Sc8MgZn3Ga4 (Pm-3m)

This crystal was derived from Sc2ZnGa (Fm-3m) by replacing 25% of the Zn by Mg in an ordered pattern.

Structure relaxed by r2SCAN in the program VASP. Relaxed separately: PBEsol (VASP) and the machine-learned potential PET-OMat-S.

Computing times, on virtual CPUs of a shared Intel Xeon server
Method | k-points | One run
r2SCAN (VASP) | 5×5×5 | 3.5 min on 4 CPUs
PBEsol (VASP) | 5×5×5 | 3.3 min on 1 CPU
r2SCAN-L (VASP) | 5×5×5 | 4.6 min on 2 CPUs
PET-OMat-S | n/a | under 1 s on 1 CPU
One run is the wall time to compute the 16-atom cell from scratch, at fixed geometry with those k-points, plus any analysis of its bands, orbitals and charges, which differs between methods.

The density of states is a broadened average over interpolated bands, and can be 20% or more from the value at the Fermi level itself.

The crystal is cubic (Pm-3m). Its primitive cell in fractional coordinates:
a, b, c = 6.716, 6.716, 6.716 Å; α, β, γ = 90°, 90°, 90°
Sc 0.7454 0.7454 0.7454
Sc 0.7454 0.2546 0.2546
Sc 0.2546 0.7454 0.2546
Sc 0.2546 0.2546 0.7454
Sc 0.2546 0.2546 0.2546
Sc 0.2546 0.7454 0.7454
Sc 0.7454 0.2546 0.7454
Sc 0.7454 0.7454 0.2546
Mg 0 0 0
Zn 0 0.5 0.5
Zn 0.5 0 0.5
Zn 0.5 0.5 0
Ga 0.5 0.5 0.5
Ga 0.5 0 0
Ga 0 0.5 0
Ga 0 0 0.5

Property | r2SCAN | PBEsol | PET-OMat-S
Formation energy (eV/atom) | −0.524 | −0.501 | −0.475
Volume per atom (Å³) | 18.93 | 18.40 | 19.19
Bulk modulus (GPa) | n/a | n/a | 73
Density of states within 0.4 eV of E_F (states/eV per atom) | 0.60 | 0.65 | n/a

It has no band gap in r2SCAN, and the states at the Fermi level are mainly Sc d.

At 0 K, PET-OMat-S finds no imaginary vibration at the zone centre.